Relaxed structures: Cd2Sn3ZnO6

One point defect at a time was put into Cd2Sn3ZnO6: Cd vacancy (4-fold site); Zn interstitial; F interstitial. The perfect cell has 24 atoms. Its lattice was held, and the atoms relaxed.

Cd2Sn3ZnO6 (Cm), relaxed in r2SCAN+D3(BJ) (our DFT code):
{"group": "Cm", "cell": {"a": 14.258, "b": 5.497, "c": 5.445, "beta": 100.8}, "sites": [["Cd", "2a", 0.1252, 0, 0.4838], ["Cd", "2a", 0.3814, 0, 0.4977], ["O", "4b", 0.0865, 0.2551, 0.1452], ["O", "4b", 0.2477, 0.2675, 0.5083], ["O", "4b", 0.4154, 0.2626, 0.8525], ["Sn", "2a", 0.0325, 0, 0.8687], ["Sn", "2a", 0.197, 0.5, 0.2107], ["Sn", "2a", 0.3024, 0.5, 0.8002], ["Zn", "2a", 0.4618, 0, 0.1269]]}

Cd2Sn3ZnO6 (started in Cm), relaxed in rVV10 (our DFT code) (doubtful: it relaxed to a cell whose proportions differ from the given one's by over 8%):
24
Lattice="-6.6266 -2.8068 3.0021 -1.3343 5.6135 -5.3856 -1.3343 -5.6135 -5.3856" pbc="T T T"
Cd -3.59 -2.806 -7.385
O -5.327 -1.311 -6.534
O -5.326 1.311 -6.535
Cd -6.959 -2.807 -5.912
O -2.647 -4.275 -5.693
O -2.648 -1.338 -5.691
O -2.647 1.338 -5.693
O -2.648 4.275 -5.691
Sn -4.216 0 -5.291
Zn -1.686 -2.807 -4.484
Zn -1.686 2.806 -4.484
Sn -7.686 -2.807 -3.277
Sn -5.083 -5.613 -2.431
Sn -5.083 0 -2.431
O -6.636 -6.987 -2.076
O -6.637 -4.241 -2.075
O -6.636 -1.374 -2.076
O -6.637 1.373 -2.075
Cd -2.255 -2.806 -1.999
O -3.992 -1.311 -1.149
O -3.992 1.311 -1.149
Cd -5.625 -2.807 -0.527
Sn -2.882 0 0.095
Sn -6.352 -2.807 2.109

Cd2Sn3ZnO6 (Cm), relaxed in r2SCAN+rVV10 (our DFT code):
{"group": "Cm", "cell": {"a": 14.265, "b": 5.489, "c": 5.448, "beta": 100.95}, "sites": [["Cd", "2a", 0.1251, 0, 0.484], ["Cd", "2a", 0.3812, 0, 0.4976], ["O", "4b", 0.0864, 0.2551, 0.1454], ["O", "4b", 0.2478, 0.2671, 0.5083], ["O", "4b", 0.4155, 0.2622, 0.8523], ["Sn", "2a", 0.0325, 0, 0.8684], ["Sn", "2a", 0.197, 0.5, 0.2106], ["Sn", "2a", 0.3024, 0.5, 0.8004], ["Zn", "2a", 0.4619, 0, 0.127]]}

Cd2Sn3ZnO6 (started in Cm), relaxed in LDA (SIESTA):
24
Lattice="-6.5032 -2.734 2.9505 -1.2994 5.468 -5.271 -1.2994 -5.468 -5.271" pbc="T T T"
Cd -3.51 -2.733 -7.233
O -5.205 -1.301 -6.399
O -5.204 1.302 -6.399
Cd -6.818 -2.734 -5.776
O -2.586 -4.139 -5.579
O -2.586 -1.33 -5.578
O -2.586 1.329 -5.579
O -2.586 4.138 -5.578
Sn -4.125 0 -5.158
Zn -1.615 -2.735 -4.393
Zn -1.615 2.733 -4.393
Sn -7.537 -2.735 -3.215
Sn -4.974 -5.468 -2.387
Sn -4.974 0 -2.387
O -6.525 -6.799 -1.987
O -6.526 -4.137 -1.986
Cd -2.211 -2.733 -1.962
O -6.525 -1.332 -1.987
O -6.526 1.331 -1.986
O -3.905 -1.301 -1.128
O -3.905 1.302 -1.128
Cd -5.519 -2.734 -0.505
Sn -2.826 0 0.113
Sn -6.237 -2.735 2.056

A neutral Cd vacancy (4-fold site) in Cd2Sn3ZnO6 (Cm), 24-atom cell, relaxed in r2SCAN+D3(BJ) (our DFT code):
23
Lattice="-6.4844 -2.7485 2.9625 -1.294 5.497 -5.2887 -1.294 -5.497 -5.2887" pbc="T T T"
Cd -3.528 -2.76 -6.866
O -4.895 -1.133 -6.77
O -5.373 1.29 -6.216
O -2.627 1.29 -5.662
O -2.537 -1.321 -5.535
O -2.578 -4.154 -5.384
O -2.591 4.253 -5.37
Sn -4.112 -0.018 -5.221
Sn -4.168 -5.469 -5.133
Zn -1.483 2.698 -5.022
Zn -1.561 -2.665 -4.263
Sn -7.458 -2.847 -3.469
Sn -4.922 -0.087 -2.413
Sn -5.012 -5.452 -2.338
O -6.5 -1.405 -2.126
O -6.453 1.228 -2.132
O -6.504 -4.103 -2.032
O -6.487 -6.743 -1.915
Cd -2.461 -2.729 -1.921
O -3.565 1.105 -1.486
O -4.077 -1.291 -0.917
Cd -5.733 -2.756 -0.392
Sn -6.158 -2.66 2.289

A neutral Cd vacancy (4-fold site) in Cd2Sn3ZnO6 (Cm), 24-atom cell, relaxed in rVV10 (our DFT code) (doubtful: it relaxed to a cell whose proportions differ from the given one's by over 8%):
23
Lattice="-6.6266 -2.8068 3.0021 -1.3343 5.6135 -5.3856 -1.3343 -5.6135 -5.3856" pbc="T T T"
Cd -3.659 -2.82 -6.991
O -5.082 -1.192 -6.808
O -5.477 1.327 -6.364
O -2.676 1.329 -5.816
O -2.594 -1.345 -5.691
O -2.65 -4.249 -5.512
O -2.659 4.328 -5.516
Sn -4.191 0.005 -5.323
Sn -4.263 -5.604 -5.226
Zn -1.54 2.748 -5.069
Zn -1.617 -2.716 -4.376
Sn -7.596 -2.898 -3.576
Sn -5.135 -5.593 -2.365
Sn -5.05 -0.062 -2.447
O -6.649 -1.429 -2.159
O -6.649 -4.195 -2.072
O -6.632 1.253 -2.137
Cd -2.507 -2.778 -1.989
O -6.665 -6.888 -1.946
O -3.697 1.155 -1.46
O -4.153 -1.323 -0.957
Cd -5.826 -2.814 -0.431
Sn -6.281 -2.725 2.302

A neutral Cd vacancy (4-fold site) in Cd2Sn3ZnO6 (Cm), 24-atom cell, relaxed in r2SCAN+rVV10 (our DFT code):
23
Lattice="-6.484 -2.7447 2.9721 -1.2884 5.4893 -5.2937 -1.2884 -5.4893 -5.2937" pbc="T T T"
Cd -3.507 -2.756 -6.878
O -4.876 -1.128 -6.786
O -5.369 1.289 -6.215
O -2.625 1.288 -5.667
O -2.531 -1.321 -5.529
O -2.567 -4.146 -5.384
O -2.588 4.245 -5.383
Sn -4.109 -0.02 -5.222
Sn -4.162 -5.458 -5.138
Zn -1.479 2.694 -5.019
Zn -1.555 -2.662 -4.261
Sn -7.459 -2.845 -3.464
Sn -4.918 -0.088 -2.413
Sn -5.007 -5.442 -2.34
O -6.499 -1.406 -2.125
O -6.447 1.227 -2.121
O -6.502 -4.097 -2.029
O -6.477 -6.735 -1.906
Cd -2.461 -2.723 -1.915
O -3.55 1.1 -1.497
O -4.08 -1.288 -0.912
Cd -5.735 -2.752 -0.386
Sn -6.156 -2.656 2.298

A neutral Cd vacancy (4-fold site) in Cd2Sn3ZnO6 (Cm), 24-atom cell, relaxed in LDA (SIESTA):
23
Lattice="-6.5032 -2.734 2.9505 -1.2994 5.468 -5.271 -1.2994 -5.468 -5.271" pbc="T T T"
Cd -3.588 -2.745 -6.813
O -5.057 -1.217 -6.525
O -5.311 1.336 -6.266
O -2.585 1.308 -5.765
O -2.516 -1.316 -5.588
O -2.599 -4.129 -5.37
O -2.611 4.186 -5.443
Sn -4.082 0.025 -5.186
Sn -4.186 -5.468 -5.075
Zn -1.474 2.669 -4.992
Zn -1.565 -2.638 -4.299
Sn -7.421 -2.824 -3.54
Sn -4.93 -0.062 -2.403
Sn -5.027 -5.46 -2.297
O -6.508 -1.403 -2.094
O -6.51 1.225 -2.084
O -6.529 -4.092 -1.986
Cd -2.427 -2.672 -1.954
O -6.565 -6.714 -1.874
O -3.686 1.168 -1.345
O -4.049 -1.32 -0.947
Cd -5.699 -2.744 -0.425
Sn -6.184 -2.652 2.223

A neutral Zn interstitial in Cd2Sn3ZnO6 (Cm), 24-atom cell, relaxed in r2SCAN+D3(BJ) (our DFT code):
25
Lattice="-6.4844 -2.7485 2.9625 -1.294 5.497 -5.2887 -1.294 -5.497 -5.2887" pbc="T T T"
Cd -3.44 -2.96 -7.404
O -4.944 -1.144 -6.936
O -2.39 1.517 -6.395
O -2.276 -1.293 -6.336
O -5.109 -4.053 -6.244
Cd -6.488 -2.422 -5.891
Sn -3.82 0.113 -5.716
O -2.504 -4.106 -5.373
Sn -4.135 -5.361 -5.069
Zn -1.702 -2.379 -4.682
Zn -1.798 2.605 -4.699
Sn -7.221 -2.578 -3.408
Zn -2.692 0.127 -3.413
Sn -4.983 -5.294 -2.479
Sn -5.07 0.115 -2.198
Cd -2.415 -2.293 -2.077
O -6.414 -6.66 -2.003
O -6.493 -3.995 -2.006
O -6.617 -1.293 -1.891
O -6.596 1.469 -1.677
O -3.866 -4.012 -1.327
O -4.116 -1.138 -0.732
Cd -5.574 -2.74 -0.346
O -1.374 -1.244 -0.199
Sn -6.186 -2.708 2.304

A neutral Zn interstitial in Cd2Sn3ZnO6 (Cm), 24-atom cell, relaxed in rVV10 (our DFT code):
25
Lattice="-6.6266 -2.8068 3.0021 -1.3343 5.6135 -5.3856 -1.3343 -5.6135 -5.3856" pbc="T T T"
Cd -3.534 -2.853 -7.504
O -5.109 -1.151 -6.913
O -5.243 -4.179 -6.554
O -2.467 1.598 -6.427
O -2.414 -1.25 -6.277
Cd -6.696 -2.587 -6.03
Sn -3.98 0.217 -5.662
O -2.595 -4.163 -5.514
Sn -4.291 -5.452 -5.238
Zn -1.691 -2.499 -4.751
Zn -1.817 2.761 -4.779
Sn -7.445 -2.652 -3.472
Zn -2.353 0.263 -3.38
Sn -5.069 -5.459 -2.537
Sn -5.259 0.027 -2.378
O -6.549 -6.872 -2.068
O -6.628 -4.162 -2.083
Cd -2.446 -2.353 -2.139
O -6.858 -1.43 -1.86
O -6.836 1.445 -1.761
O -3.941 -4.072 -1.417
O -4.212 -1.171 -0.853
Cd -5.643 -2.836 -0.4
O -1.448 -1.231 -0.25
Sn -6.348 -2.763 2.289

A neutral Zn interstitial in Cd2Sn3ZnO6 (Cm), 24-atom cell, relaxed in r2SCAN+rVV10 (our DFT code):
25
Lattice="-6.484 -2.7447 2.9721 -1.2884 5.4893 -5.2937 -1.2884 -5.4893 -5.2937" pbc="T T T"
Cd -3.429 -2.962 -7.408
O -4.934 -1.147 -6.95
O -2.386 1.51 -6.403
O -2.264 -1.296 -6.343
O -5.101 -4.047 -6.247
Cd -6.476 -2.411 -5.889
Sn -3.812 0.104 -5.721
O -2.501 -4.102 -5.38
Sn -4.13 -5.356 -5.072
Zn -1.686 -2.381 -4.686
Zn -1.803 2.594 -4.7
Sn -7.211 -2.57 -3.406
Zn -2.685 0.119 -3.414
Sn -4.979 -5.282 -2.48
Sn -5.068 0.122 -2.199
Cd -2.415 -2.293 -2.077
O -6.417 -6.639 -1.994
O -6.486 -3.98 -2.001
O -6.616 -1.283 -1.886
O -6.586 1.477 -1.664
O -3.863 -4.007 -1.322
O -4.111 -1.139 -0.737
Cd -5.572 -2.733 -0.338
O -1.372 -1.248 -0.197
Sn -6.184 -2.704 2.315

A neutral F interstitial in Cd2Sn3ZnO6 (Cm), 24-atom cell, relaxed in r2SCAN+D3(BJ) (our DFT code):
25
Lattice="-6.4844 -2.7485 2.9625 -1.294 5.497 -5.2887 -1.294 -5.497 -5.2887" pbc="T T T"
Cd -3.486 -2.749 -7.063
O -5.174 -4.196 -6.231
O -5.131 -1.301 -6.239
O -5.221 1.271 -6.196
Cd -6.812 -2.7 -5.681
O -2.613 1.299 -5.359
O -2.591 4.196 -5.386
O -2.509 -4.198 -5.333
O -2.522 -1.291 -5.295
Sn -4.111 -5.465 -5.001
Sn -4.13 -0.035 -4.945
Zn -1.353 -2.746 -4.646
Zn -1.585 2.744 -4.188
Sn -7.555 -2.686 -3.112
F -0.738 -2.716 -2.793
Sn -4.822 -5.51 -2.268
Sn -4.969 0.005 -2.182
O -6.344 -6.876 -2.1
O -6.358 -4.125 -2.146
O -6.514 -1.345 -1.907
O -6.489 1.354 -1.881
Cd -2.374 -2.752 -1.427
O -3.953 -1.286 -0.9
Cd -5.631 -2.808 -0.405
Sn -6.226 -2.81 2.192

A neutral F interstitial in Cd2Sn3ZnO6 (Cm), 24-atom cell, relaxed in rVV10 (our DFT code) (doubtful: it relaxed to a cell whose proportions differ from the given one's by over 8%):
25
Lattice="-6.6266 -2.8068 3.0021 -1.3343 5.6135 -5.3856 -1.3343 -5.6135 -5.3856" pbc="T T T"
Cd -3.592 -2.81 -7.206
O -5.266 -1.331 -6.373
O -5.31 -4.277 -6.339
O -5.343 1.293 -6.333
Cd -6.972 -2.748 -5.806
O -2.566 -4.279 -5.477
O -2.676 1.324 -5.454
O -2.659 4.292 -5.474
O -2.577 -1.328 -5.448
Sn -4.2 -5.559 -5.099
Sn -4.221 -0.054 -5.048
Zn -1.401 -2.802 -4.749
Zn -1.633 2.797 -4.252
Sn -7.717 -2.731 -3.191
F -0.824 -2.765 -2.849
Sn -4.943 -5.632 -2.327
O -6.505 -4.215 -2.194
Sn -5.093 0.008 -2.217
O -6.501 -7.022 -2.146
O -6.668 -1.379 -1.924
O -6.654 1.381 -1.893
Cd -2.432 -2.803 -1.406
O -4.043 -1.307 -0.899
Cd -5.747 -2.882 -0.433
Sn -6.349 -2.884 2.213

A neutral F interstitial in Cd2Sn3ZnO6 (Cm), 24-atom cell, relaxed in r2SCAN+rVV10 (our DFT code):
25
Lattice="-6.484 -2.7447 2.9721 -1.2884 5.4893 -5.2937 -1.2884 -5.4893 -5.2937" pbc="T T T"
Cd -3.476 -2.743 -7.064
O -5.166 -4.19 -6.243
O -5.122 -1.3 -6.234
O -5.215 1.271 -6.19
Cd -6.805 -2.697 -5.679
O -2.608 1.299 -5.366
O -2.586 4.187 -5.398
O -2.506 -4.19 -5.333
O -2.517 -1.29 -5.289
Sn -4.109 -5.463 -5.007
Sn -4.124 -0.03 -4.943
Zn -1.346 -2.743 -4.636
Zn -1.585 2.743 -4.195
Sn -7.551 -2.685 -3.109
F -0.705 -2.72 -2.787
Sn -4.815 -5.501 -2.265
Sn -4.968 0.006 -2.187
O -6.339 -6.866 -2.093
O -6.354 -4.118 -2.138
O -6.513 -1.34 -1.904
O -6.487 1.352 -1.879
Cd -2.369 -2.751 -1.447
O -3.95 -1.288 -0.913
Cd -5.627 -2.8 -0.398
Sn -6.229 -2.802 2.198

A neutral F interstitial in Cd2Sn3ZnO6 (Cm), 24-atom cell, relaxed in LDA (SIESTA):
25
Lattice="-6.5032 -2.734 2.9505 -1.2994 5.468 -5.271 -1.2994 -5.468 -5.271" pbc="T T T"
Cd -3.492 -2.73 -7.043
O -5.2 -4.139 -6.22
O -5.149 -1.327 -6.214
O -5.221 1.28 -6.184
Cd -6.844 -2.677 -5.674
O -2.517 -4.142 -5.375
O -2.597 4.157 -5.354
O -2.525 -1.316 -5.333
O -2.612 1.313 -5.319
Sn -4.125 -5.42 -4.983
Sn -4.136 -0.047 -4.91
Zn -1.344 -2.73 -4.632
Zn -1.586 2.733 -4.163
Sn -7.574 -2.66 -3.132
F -0.745 -2.692 -2.777
Sn -4.825 -5.495 -2.278
Sn -4.997 0.012 -2.183
O -6.387 -6.844 -2.066
O -6.385 -4.105 -2.117
O -6.559 -1.335 -1.845
O -6.55 1.342 -1.819
Cd -2.362 -2.738 -1.409
O -3.96 -1.302 -0.907
Cd -5.631 -2.808 -0.422
Sn -6.245 -2.807 2.145
